Relaxed structures: PbS

The amount of Mg in PbS was varied, by putting it in place of one Pb atom in cells of 54, 32 and 16 atoms. In each cell the atoms and the lattice relaxed.

PbS (Fm-3m), relaxed in TPSS (VASP):
{"group": "Fm-3m", "cell": {"a": 5.971}, "sites": [["Pb", "4a", 0, 0, 0], ["S", "4b", 0, 0, 0.5]]}

PbS (Fm-3m), relaxed in BLYP (SIESTA):
{"group": "Fm-3m", "cell": {"a": 6.149}, "sites": [["Pb", "4a", 0, 0, 0], ["S", "4b", 0, 0, 0.5]]}

Mg substituting for Pb in PbS (Fm-3m), 3.7% Mg, relaxed in HSE06 (our DFT code):
{"group": "Fm-3m", "cell": {"a": 17.834}, "sites": [["Mg", "4a", 0, 0, 0], ["Pb", "24e", 0, 0, 0.3324], ["Pb", "32f", 0.1664, 0.1664, 0.3336], ["Pb", "48h", 0, 0.1647, 0.1647], ["S", "4b", 0, 0, 0.5], ["S", "24e", 0, 0, 0.1537], ["S", "32f", 0.1663, 0.1663, 0.1663], ["S", "48i", 0, 0.1658, 0.3342]]}

Mg substituting for Pb in PbS (Fm-3m), 3.7% Mg, relaxed in PBEsol (our DFT code):
{"group": "Fm-3m", "cell": {"a": 17.641}, "sites": [["Mg", "4a", 0, 0, 0], ["Pb", "24e", 0, 0, 0.3317], ["Pb", "32f", 0.1666, 0.1666, 0.3334], ["Pb", "48h", 0, 0.1652, 0.1652], ["S", "4b", 0, 0, 0.5], ["S", "24e", 0, 0, 0.1543], ["S", "32f", 0.1664, 0.1664, 0.1664], ["S", "48i", 0, 0.1661, 0.3339]]}

Mg substituting for Pb in PbS (Fm-3m), 3.7% Mg, relaxed in r2SCAN (our DFT code):
{"group": "Fm-3m", "cell": {"a": 17.853}, "sites": [["Mg", "4a", 0, 0, 0], ["Pb", "24e", 0, 0, 0.3322], ["Pb", "32f", 0.1665, 0.1665, 0.3335], ["Pb", "48h", 0, 0.1649, 0.1649], ["S", "4b", 0, 0, 0.5], ["S", "24e", 0, 0, 0.1536], ["S", "32f", 0.1664, 0.1664, 0.1664], ["S", "48i", 0, 0.1659, 0.3341]]}

Mg substituting for Pb in PbS (Fm-3m), 3.7% Mg, relaxed in TPSS (VASP):
{"group": "Fm-3m", "cell": {"a": 17.842}, "sites": [["Mg", "4a", 0, 0, 0], ["Pb", "24e", 0, 0, 0.3317], ["Pb", "32f", 0.1666, 0.1666, 0.3334], ["Pb", "48h", 0, 0.1651, 0.1651], ["S", "4b", 0, 0, 0.5], ["S", "24e", 0, 0, 0.1537], ["S", "32f", 0.1664, 0.1664, 0.1664], ["S", "48i", 0, 0.166, 0.334]]}

Mg substituting for Pb in PbS (Fm-3m), 3.7% Mg, relaxed in BLYP (SIESTA):
{"group": "Fm-3m", "cell": {"a": 18.371}, "sites": [["Mg", "4a", 0, 0, 0], ["Pb", "24e", 0, 0, 0.3326], ["Pb", "32f", 0.1664, 0.1664, 0.3336], ["Pb", "48h", 0, 0.1648, 0.1648], ["S", "4b", 0, 0, 0.5], ["S", "24e", 0, 0, 0.1534], ["S", "32f", 0.1664, 0.1664, 0.1664], ["S", "48i", 0, 0.1659, 0.3341]]}

Mg substituting for Pb in PbS (Fm-3m), 6.25% Mg, relaxed in HSE06 (our DFT code):
{"group": "Im-3m", "cell": {"a": 11.859}, "sites": [["Mg", "2a", 0, 0, 0], ["Pb", "6b", 0, 0, 0.5], ["Pb", "24h", 0, 0.2479, 0.2479], ["S", "8c", 0.25, 0.25, 0.25], ["S", "12d", 0, 0.25, 0.5], ["S", "12e", 0, 0, 0.2335]]}

Mg substituting for Pb in PbS (Fm-3m), 6.25% Mg, relaxed in PBEsol (our DFT code):
{"group": "Im-3m", "cell": {"a": 11.737}, "sites": [["Mg", "2a", 0, 0, 0], ["Pb", "6b", 0, 0, 0.5], ["Pb", "24h", 0, 0.2483, 0.2483], ["S", "8c", 0.25, 0.25, 0.25], ["S", "12d", 0, 0.25, 0.5], ["S", "12e", 0, 0, 0.2342]]}

Mg substituting for Pb in PbS (Fm-3m), 6.25% Mg, relaxed in r2SCAN (our DFT code):
{"group": "Im-3m", "cell": {"a": 11.872}, "sites": [["Mg", "2a", 0, 0, 0], ["Pb", "6b", 0, 0, 0.5], ["Pb", "24h", 0, 0.248, 0.248], ["S", "8c", 0.25, 0.25, 0.25], ["S", "12d", 0, 0.25, 0.5], ["S", "12e", 0, 0, 0.2333]]}

Mg substituting for Pb in PbS (Fm-3m), 6.25% Mg, relaxed in TPSS (VASP):
{"group": "Im-3m", "cell": {"a": 11.869}, "sites": [["Mg", "2a", 0, 0, 0], ["Pb", "6b", 0, 0, 0.5], ["Pb", "24h", 0, 0.2481, 0.2481], ["S", "8c", 0.25, 0.25, 0.25], ["S", "12d", 0, 0.25, 0.5], ["S", "12e", 0, 0, 0.2333]]}

Mg substituting for Pb in PbS (Fm-3m), 6.25% Mg, relaxed in BLYP (SIESTA):
{"group": "Im-3m", "cell": {"a": 12.215}, "sites": [["Mg", "2a", 0, 0, 0], ["Pb", "6b", 0, 0, 0.5], ["Pb", "24h", 0, 0.2479, 0.2479], ["S", "8c", 0.25, 0.25, 0.25], ["S", "12d", 0, 0.25, 0.5], ["S", "12e", 0, 0, 0.2329]]}

Mg substituting for Pb in PbS (Fm-3m), 12.5% Mg, relaxed in HSE06 (our DFT code):
{"group": "Fm-3m", "cell": {"a": 11.776}, "sites": [["Mg", "4a", 0, 0, 0], ["Pb", "4b", 0, 0, 0.5], ["Pb", "24d", 0, 0.25, 0.25], ["S", "8c", 0.25, 0.25, 0.25], ["S", "24e", 0, 0, 0.2373]]}

Mg substituting for Pb in PbS (Fm-3m), 12.5% Mg, relaxed in PBEsol (our DFT code):
{"group": "Fm-3m", "cell": {"a": 11.659}, "sites": [["Mg", "4a", 0, 0, 0], ["Pb", "4b", 0, 0, 0.5], ["Pb", "24d", 0, 0.25, 0.25], ["S", "8c", 0.25, 0.25, 0.25], ["S", "24e", 0, 0, 0.2373]]}

Mg substituting for Pb in PbS (Fm-3m), 12.5% Mg, relaxed in r2SCAN (our DFT code):
{"group": "Fm-3m", "cell": {"a": 11.79}, "sites": [["Mg", "4a", 0, 0, 0], ["Pb", "4b", 0, 0, 0.5], ["Pb", "24d", 0, 0.25, 0.25], ["S", "8c", 0.25, 0.25, 0.25], ["S", "24e", 0, 0, 0.2369]]}

Mg substituting for Pb in PbS (Fm-3m), 12.5% Mg, relaxed in TPSS (VASP):
{"group": "Fm-3m", "cell": {"a": 11.788}, "sites": [["Mg", "4a", 0, 0, 0], ["Pb", "4b", 0, 0, 0.5], ["Pb", "24d", 0, 0.25, 0.25], ["S", "8c", 0.25, 0.25, 0.25], ["S", "24e", 0, 0, 0.2367]]}

Mg substituting for Pb in PbS (Fm-3m), 12.5% Mg, relaxed in BLYP (SIESTA):
{"group": "Fm-3m", "cell": {"a": 12.132}, "sites": [["Mg", "4a", 0, 0, 0], ["Pb", "4b", 0, 0, 0.5], ["Pb", "24d", 0, 0.25, 0.25], ["S", "8c", 0.25, 0.25, 0.25], ["S", "24e", 0, 0, 0.2369]]}
